Relaxed structures: InAlPAs

In InAlPAs, every In atom was replaced by Sb or La. Each began in the structure of InAlPAs, and the atoms and the lattice relaxed within its symmetry.

SbAlPAs (Pmm2), unstable to distortion according to a learned potential, relaxed in PBEsol (VASP):
{"group": "Pmm2", "cell": {"a": 3.913, "b": 3.931, "c": 19.681}, "sites": [["Al", "1a", 0, 0, 0.6639], ["Al", "1d", 0.5, 0.5, 0.5273], ["Al", "1d", 0.5, 0.5, 0.8003], ["As", "1b", 0, 0.5, 0.0723], ["As", "1c", 0.5, 0, 0.2662], ["As", "1c", 0.5, 0, 0.8737], ["P", "1b", 0, 0.5, 0.4598], ["P", "1b", 0, 0.5, 0.7322], ["P", "1c", 0.5, 0, 0.5952], ["Sb", "1a", 0, 0, 0.3698], ["Sb", "1a", 0, 0, 0.9701], ["Sb", "1d", 0.5, 0.5, 0.1694]]}

LaAlPAs (Pmm2), held on the lattice of InAlPAs, relaxed in PBEsol (VASP):
{"group": "Pmm2", "cell": {"a": 4.08, "b": 4.088, "c": 17.306}, "sites": [["Al", "1a", 0, 0, 0.6622], ["Al", "1d", 0.5, 0.5, 0.5393], ["Al", "1d", 0.5, 0.5, 0.7866], ["As", "1b", 0, 0.5, 0.0659], ["As", "1c", 0.5, 0, 0.2749], ["As", "1c", 0.5, 0, 0.8549], ["La", "1a", 0, 0, 0.3795], ["La", "1a", 0, 0, 0.9621], ["La", "1d", 0.5, 0.5, 0.1707], ["P", "1b", 0, 0.5, 0.4796], ["P", "1b", 0, 0.5, 0.7233], ["P", "1c", 0.5, 0, 0.6011]]}
